Relaxed structures: Mg4STe3

In Mg4STe3, a fraction x of the S atoms was replaced by Se. Every composition used one cell of 16 atoms with 2 of these sites, and the atoms and the lattice relaxed.

Mg4STe3 (Pmn21), relaxed in LDA (VASP):
{"group": "Pmn2_1", "cell": {"a": 8.77, "b": 7.58, "c": 7.096}, "sites": [["Mg", "2a", 0, 0.1738, 0.5454], ["Mg", "2a", 0, 0.8669, 0.9997], ["Mg", "4b", 0.2307, 0.322, 0.9985], ["S", "2a", 0, 0.1718, 0.8891], ["Te", "2a", 0, 0.8411, 0.3889], ["Te", "4b", 0.248, 0.6704, 0.8875]]}

Mg4STe3 (Pmn21), relaxed in TPSS (VASP):
{"group": "Pmn2_1", "cell": {"a": 8.933, "b": 7.725, "c": 7.209}, "sites": [["Mg", "2a", 0, 0.1738, 0.5454], ["Mg", "2a", 0, 0.867, 0.9989], ["Mg", "4b", 0.2304, 0.3216, 0.9981], ["S", "2a", 0, 0.1716, 0.8891], ["Te", "2a", 0, 0.8416, 0.3892], ["Te", "4b", 0.2481, 0.6702, 0.8881]]}

Mg4STe3 (Pmn21), relaxed in SCAN+rVV10 (VASP):
{"group": "Pmn2_1", "cell": {"a": 8.811, "b": 7.647, "c": 7.172}, "sites": [["Mg", "2a", 0, 0.1753, 0.5454], ["Mg", "2a", 0, 0.8649, 0.9999], ["Mg", "4b", 0.2301, 0.3198, 0.9995], ["S", "2a", 0, 0.1687, 0.8875], ["Te", "2a", 0, 0.8435, 0.3884], ["Te", "4b", 0.2482, 0.6678, 0.8873]]}

Mg4STe3 (Pmn21), relaxed in TPSSh (VASP):
{"group": "Pmn2_1", "cell": {"a": 8.91, "b": 7.702, "c": 7.186}, "sites": [["Mg", "2a", 0, 0.1737, 0.5452], ["Mg", "2a", 0, 0.867, 0.999], ["Mg", "4b", 0.2305, 0.3218, 0.9982], ["S", "2a", 0, 0.1718, 0.8891], ["Te", "2a", 0, 0.8413, 0.3892], ["Te", "4b", 0.2481, 0.6704, 0.8881]]}

Mg4STe3 (Pmn21), relaxed in PBEsol+D3(BJ) (SIESTA):
{"group": "Pmn2_1", "cell": {"a": 8.798, "b": 7.589, "c": 7.086}, "sites": [["Mg", "2a", 0, 0.1732, 0.5432], ["Mg", "2a", 0, 0.867, 0], ["Mg", "4b", 0.2314, 0.3233, 0.9986], ["S", "2a", 0, 0.173, 0.8891], ["Te", "2a", 0, 0.8393, 0.3895], ["Te", "4b", 0.2475, 0.6712, 0.888]]}

Mg8SeSTe6 (Pm), relaxed in PBEsol (our DFT code):
{"group": "Pm", "cell": {"a": 7.199, "b": 8.904, "c": 7.697, "beta": 90.02}, "sites": [["Mg", "1a", 0.0027, 0, 0.1458], ["Mg", "1a", 0.5297, 0, 0.8263], ["Mg", "1b", 0.0477, 0.5, 0.1715], ["Mg", "1b", 0.5005, 0.5, 0.8666], ["Mg", "2c", 0.0013, 0.2392, 0.6734], ["Mg", "2c", 0.5001, 0.2704, 0.3213], ["S", "1b", 0.3902, 0.5, 0.1707], ["Se", "1a", 0.8877, 0, 0.8291], ["Te", "1a", 0.3899, 0, 0.1633], ["Te", "1b", 0.8878, 0.5, 0.8432], ["Te", "2c", 0.388, 0.255, 0.6681], ["Te", "2c", 0.8875, 0.2517, 0.3289]]}

Mg8SeSTe6 (Pm), relaxed in LDA (VASP):
{"group": "Pm", "cell": {"a": 7.143, "b": 8.82, "c": 7.624, "beta": 90.02}, "sites": [["Mg", "1a", 0.0029, 0, 0.1457], ["Mg", "1a", 0.5302, 0, 0.8262], ["Mg", "1b", 0.0482, 0.5, 0.1716], ["Mg", "1b", 0.5007, 0.5, 0.8668], ["Mg", "2c", 0.0013, 0.2391, 0.6734], ["Mg", "2c", 0.5002, 0.2704, 0.3213], ["S", "1b", 0.3902, 0.5, 0.1707], ["Se", "1a", 0.8876, 0, 0.8291], ["Te", "1a", 0.3897, 0, 0.1633], ["Te", "1b", 0.8876, 0.5, 0.8432], ["Te", "2c", 0.3877, 0.255, 0.6681], ["Te", "2c", 0.8872, 0.2518, 0.3288]]}

Mg8SeSTe6 (Pm), relaxed in TPSS (VASP):
{"group": "Pm", "cell": {"a": 7.258, "b": 8.988, "c": 7.773, "beta": 90.02}, "sites": [["Mg", "1a", 0.0022, 0, 0.1456], ["Mg", "1a", 0.5299, 0, 0.8263], ["Mg", "1b", 0.048, 0.5, 0.1715], ["Mg", "1b", 0.5001, 0.5, 0.8669], ["Mg", "2c", 0.001, 0.239, 0.6736], ["Mg", "2c", 0.4998, 0.2707, 0.3211], ["S", "1b", 0.3902, 0.5, 0.1706], ["Se", "1a", 0.8878, 0, 0.8291], ["Te", "1a", 0.3899, 0, 0.1629], ["Te", "1b", 0.888, 0.5, 0.8434], ["Te", "2c", 0.3882, 0.2549, 0.6682], ["Te", "2c", 0.8879, 0.2518, 0.329]]}

Mg8SeSTe6 (Pm), relaxed in SCAN+rVV10 (VASP):
{"group": "Pm", "cell": {"a": 7.217, "b": 8.873, "c": 7.686, "beta": 90.01}, "sites": [["Mg", "1a", 0.0016, 0, 0.1466], ["Mg", "1a", 0.529, 0, 0.8261], ["Mg", "1b", 0.0517, 0.5, 0.1722], ["Mg", "1b", 0.5017, 0.5, 0.8647], ["Mg", "2c", 0.0009, 0.2386, 0.6746], ["Mg", "2c", 0.5012, 0.2704, 0.3204], ["S", "1b", 0.3925, 0.5, 0.1684], ["Se", "1a", 0.8853, 0, 0.8306], ["Te", "1a", 0.388, 0, 0.1626], ["Te", "1b", 0.888, 0.5, 0.8449], ["Te", "2c", 0.3866, 0.2547, 0.6669], ["Te", "2c", 0.8874, 0.2525, 0.33]]}

Mg8SeSTe6 (Pm), relaxed in TPSSh (VASP):
{"group": "Pm", "cell": {"a": 7.234, "b": 8.964, "c": 7.749, "beta": 90.02}, "sites": [["Mg", "1a", 0.0022, 0, 0.1456], ["Mg", "1a", 0.53, 0, 0.8263], ["Mg", "1b", 0.0477, 0.5, 0.1715], ["Mg", "1b", 0.5001, 0.5, 0.8668], ["Mg", "2c", 0.001, 0.239, 0.6736], ["Mg", "2c", 0.4998, 0.2706, 0.3212], ["S", "1b", 0.3901, 0.5, 0.1706], ["Se", "1a", 0.8879, 0, 0.8291], ["Te", "1a", 0.3899, 0, 0.1629], ["Te", "1b", 0.8881, 0.5, 0.8432], ["Te", "2c", 0.3883, 0.2548, 0.6682], ["Te", "2c", 0.8879, 0.2517, 0.329]]}

Mg8SeSTe6 (Pm), relaxed in PBEsol+D3(BJ) (SIESTA):
{"group": "Pm", "cell": {"a": 7.133, "b": 8.843, "c": 7.633, "beta": 90.03}, "sites": [["Mg", "1a", 0.003, 0, 0.1464], ["Mg", "1a", 0.528, 0, 0.8262], ["Mg", "1b", 0.047, 0.5, 0.1712], ["Mg", "1b", 0.5011, 0.5, 0.8664], ["Mg", "2c", 0.001, 0.2395, 0.6726], ["Mg", "2c", 0.5002, 0.2695, 0.3222], ["S", "1b", 0.3908, 0.5, 0.1714], ["Se", "1a", 0.8876, 0, 0.8288], ["Te", "1a", 0.3905, 0, 0.1644], ["Te", "1b", 0.8883, 0.5, 0.842], ["Te", "2c", 0.388, 0.2555, 0.6684], ["Te", "2c", 0.8877, 0.2516, 0.3283]]}

Mg4SeTe3 (Pmn21), relaxed in HSE06 (our DFT code):
{"group": "Pmn2_1", "cell": {"a": 8.978, "b": 7.77, "c": 7.284}, "sites": [["Mg", "2a", 0, 0.1713, 0.5326], ["Mg", "2a", 0, 0.854, 0.0039], ["Mg", "4b", 0.2381, 0.326, 0.0034], ["Se", "2a", 0, 0.1696, 0.8884], ["Te", "2a", 0, 0.8388, 0.3882], ["Te", "4b", 0.2488, 0.6687, 0.8875]]}

Mg4SeTe3 (Pmn21), relaxed in PBEsol (our DFT code):
{"group": "Pmn2_1", "cell": {"a": 8.953, "b": 7.745, "c": 7.249}, "sites": [["Mg", "2a", 0, 0.1714, 0.5326], ["Mg", "2a", 0, 0.8543, 0.0037], ["Mg", "4b", 0.2381, 0.326, 0.003], ["Se", "2a", 0, 0.1699, 0.8888], ["Te", "2a", 0, 0.8386, 0.3885], ["Te", "4b", 0.2487, 0.6688, 0.8877]]}

Mg4SeTe3 (Pmn21), relaxed in r2SCAN (our DFT code):
{"group": "Pmn2_1", "cell": {"a": 8.974, "b": 7.768, "c": 7.292}, "sites": [["Mg", "2a", 0, 0.1714, 0.533], ["Mg", "2a", 0, 0.8542, 0.004], ["Mg", "4b", 0.2379, 0.3258, 0.0035], ["Se", "2a", 0, 0.1696, 0.8883], ["Te", "2a", 0, 0.839, 0.3881], ["Te", "4b", 0.2488, 0.6687, 0.8873]]}

Mg4SeTe3 (Pmn21), relaxed in SCAN+rVV10 (VASP):
{"group": "Pmn2_1", "cell": {"a": 8.922, "b": 7.732, "c": 7.266}, "sites": [["Mg", "2a", 0, 0.1721, 0.5344], ["Mg", "2a", 0, 0.8535, 0.0039], ["Mg", "4b", 0.2378, 0.3252, 0.0033], ["Se", "2a", 0, 0.1685, 0.8887], ["Te", "2a", 0, 0.8398, 0.3877], ["Te", "4b", 0.249, 0.6679, 0.8869]]}

Mg4SeTe3 (Pmn21), relaxed in TPSSh (VASP):
{"group": "Pmn2_1", "cell": {"a": 9.015, "b": 7.798, "c": 7.284}, "sites": [["Mg", "2a", 0, 0.1713, 0.5326], ["Mg", "2a", 0, 0.8544, 0.0033], ["Mg", "4b", 0.2379, 0.3259, 0.0027], ["Se", "2a", 0, 0.1698, 0.8889], ["Te", "2a", 0, 0.8387, 0.3888], ["Te", "4b", 0.2488, 0.6688, 0.888]]}
